Al3B5As8 (Cm)

This crystal was derived from Al3B5N8 (Cm; itself made from BN by substitution) by replacing N by As.

We optimised the atoms and lattice with plane-wave LDA in VASP, keeping the symmetry. For comparison we relaxed it with the machine-learned potential PET-MAD-S 1.6.

Computing times, on virtual CPUs of a shared server
Method | k-points | One run
LDA (VASP) | 10×10×3 | 6.3 min on 2 CPUs
revTPSS (VASP) | 10×10×3 | 4.1 min on 8 CPUs
PET-MAD-S 1.6 | n/a | under 1 s on 1 CPU
One run is the wall time to compute the 16-atom cell from scratch, at fixed geometry with those k-points, plus any analysis of its bands, orbitals and charges, which differs between methods.

An atom moved by 1.9 Å as the cell relaxed, so its bonds may not be those that it was built with. The cell's proportions changed by 54% as it relaxed. The density of states is a broadened average over interpolated bands, and can be 20% or more from the value at the Fermi level itself.

The crystal is monoclinic (Cm). Its primitive cell in fractional coordinates:
a, b, c = 3.519, 6.574, 12.162 Å; α, β, γ = 88.89°, 90°, 105.52°
B 0.595 0.1901 0.6985
B 0.866 0.732 0.02
B 0.6091 0.2181 0.2449
B 0.9785 0.957 0.514
B 0.1151 0.2301 0.4803
As 0.3334 0.6668 0.1066
As 0.6011 0.2022 0.8668
As 0.8705 0.7409 0.3881
As 0.1405 0.281 0.1563
As 0.4617 0.9233 0.6089
As 0.6675 0.3349 0.4006
As 0.796 0.5919 0.8725
As 0.1678 0.3355 0.6409
Al 0.0321 0.0641 0.9846
Al 0.4401 0.8802 0.2739
Al 0.3258 0.6517 0.7431

Formation energy (eV/atom): LDA gives 0.063, PET-MAD-S 1.6 gives −0.010
Volume per atom (Å³): LDA gives 16.94, PET-MAD-S 1.6 gives 17.36
Bulk modulus (GPa): PET-MAD-S 1.6 gives 89
Density of states within 0.4 eV of E_F (states/eV per atom): LDA gives 0.13

It has no band gap in LDA.

At 0 K, PET-MAD-S 1.6 finds no imaginary vibration in a supercell of 64 atoms. In LDA it is unstable against its elements.